Relaxed structures: Ga4PAs2Sb

In Ga4PAs2Sb, every Ga atom was replaced by Al or In. Each began in the structure of Ga4PAs2Sb, and the atoms and the lattice relaxed within its symmetry.

Ga4PAs2Sb (I-4), relaxed in r2SCAN+rVV10:
{"group": "I-4", "cell": {"a": 5.708, "c": 11.405}, "sites": [["As", "2b", 0, 0, 0.5], ["As", "2d", 0, 0.5, 0.75], ["Ga", "8g", 0.2316, 0.7553, 0.3686], ["P", "2c", 0, 0.5, 0.25], ["Sb", "2a", 0, 0, 0]]}

Al4PAs2Sb (I-4), relaxed in r2SCAN:
{"group": "I-4", "cell": {"a": 5.752, "c": 11.486}, "sites": [["Al", "8g", 0.2315, 0.7566, 0.3683], ["As", "2b", 0, 0, 0.5], ["As", "2d", 0, 0.5, 0.75], ["P", "2c", 0, 0.5, 0.25], ["Sb", "2a", 0, 0, 0]]}

Al4PAs2Sb (I-4), relaxed in r2SCAN+rVV10:
{"group": "I-4", "cell": {"a": 5.738, "c": 11.458}, "sites": [["Al", "8g", 0.2314, 0.7567, 0.3682], ["As", "2b", 0, 0, 0.5], ["As", "2d", 0, 0.5, 0.75], ["P", "2c", 0, 0.5, 0.25], ["Sb", "2a", 0, 0, 0]]}

In4PAs2Sb (I-4), relaxed in r2SCAN+rVV10:
{"group": "I-4", "cell": {"a": 6.143, "c": 12.271}, "sites": [["As", "2b", 0, 0, 0.5], ["As", "2d", 0, 0.5, 0.75], ["In", "8g", 0.2334, 0.7554, 0.3689], ["P", "2c", 0, 0.5, 0.25], ["Sb", "2a", 0, 0, 0]]}

Al4PAs2Sb (I-4), held on the lattice of Ga4PAs2Sb, relaxed in r2SCAN:
{"group": "I-4", "cell": {"a": 5.73, "c": 11.448}, "sites": [["Al", "8g", 0.2314, 0.7567, 0.3682], ["As", "2b", 0, 0, 0.5], ["As", "2d", 0, 0.5, 0.75], ["P", "2c", 0, 0.5, 0.25], ["Sb", "2a", 0, 0, 0]]}

Al4PAs2Sb (I-4), held on the lattice of Ga4PAs2Sb, relaxed in PBEsol:
{"group": "I-4", "cell": {"a": 5.717, "c": 11.419}, "sites": [["Al", "8g", 0.2311, 0.7566, 0.3681], ["As", "2b", 0, 0, 0.5], ["As", "2d", 0, 0.5, 0.75], ["P", "2c", 0, 0.5, 0.25], ["Sb", "2a", 0, 0, 0]]}

Al4PAs2Sb (I-4), held on the lattice of Ga4PAs2Sb, relaxed in r2SCAN+rVV10:
{"group": "I-4", "cell": {"a": 5.709, "c": 11.405}, "sites": [["Al", "8g", 0.2313, 0.7569, 0.3681], ["As", "2b", 0, 0, 0.5], ["As", "2d", 0, 0.5, 0.75], ["P", "2c", 0, 0.5, 0.25], ["Sb", "2a", 0, 0, 0]]}
